Crystal record: La4Ir3RhAu2 (Cm)

This crystal was built from La2Rh2Au (Cmmm) by replacing 75% of the Rh by Ir in an ordered pattern.

Method
r2SCAN: meta-GGA DFT (our DFT code), gave the structure
PBEsol: plane-wave DFT (our DFT code), relaxed for itself
MACE-MPA-0: machine-learned potential, relaxed for itself

Computing times, on virtual CPUs of a shared AMD EPYC server
Method | k-points | One run
r2SCAN (our DFT code) | 6×6×5 | 3.7 min on 1 CPU
PBEsol (our DFT code) | 6×6×5 | 1.8 min on 1 CPU
r2SCAN-L (VASP) | 6×6×5 | not given
MACE-MPA-0 | n/a | under 1 s on 1 CPU
PBEsol+DMFT (w2dynamics) | 6×6×6 | not given
One run is the wall time to compute the 10-atom cell from scratch, at fixed geometry with those k-points, plus any analysis of its bands, orbitals and charges, which differs between methods. DMFT's k-points and times are for primitive cells, which can have fewer atoms, and one run covers its bands and all the iterations of its loop.

The density of states is a broadened average over interpolated bands, and can be 20% or more from the value at the Fermi level itself.

Properties
Property | r2SCAN | PBEsol | MACE-MPA-0
Formation energy (eV/atom) | −0.764 | −0.627 | −0.718
Volume per atom (Å³) | 23.47 | 22.64 | 23.75
Bulk modulus (GPa) | 92 | 97 | 88
Density of states within 0.4 eV of E_F (states/eV per atom) | 0.57 | 0.62 | n/a
Shear modulus (GPa) | 20 | 23 | 26
Debye temperature from elasticity (K) | 155 | 164 | 176

It has no band gap in r2SCAN. Dynamical mean-field theory (PBEsol+DMFT in w2dynamics; U = 4.5 eV and J = 0.67 eV on Rh d; no 4f states) describes the paramagnet at 600 K. Such results depend on U and J. The paramagnet is a Fermi liquid. It has a mass enhancement of 1.0 and no large unscreened d moment.

Stability
At 0 K, PBEsol finds no imaginary vibration at the zone centre.

Structure
The crystal is monoclinic (Cm). Its primitive cell in extended XYZ format, in Å:
10
Lattice="4.0409 0.0001 3.9984 -4.0409 -0.0001 3.9984 2.0202 -7.2638 0" pbc="T T T"
Ir 2.045 -2.736 1.999
Ir 1.998 -2.773 5.998
Ir -0.013 -4.518 5.998
Rh 0.012 -4.53 1.999
La -2.022 -5.31 3.999
La 2.019 -5.31 3.998
La 0 -1.936 3.981
La 4.041 -1.936 4.016
Au 4.033 -7.259 1.999
Au -2.013 -0.011 1.999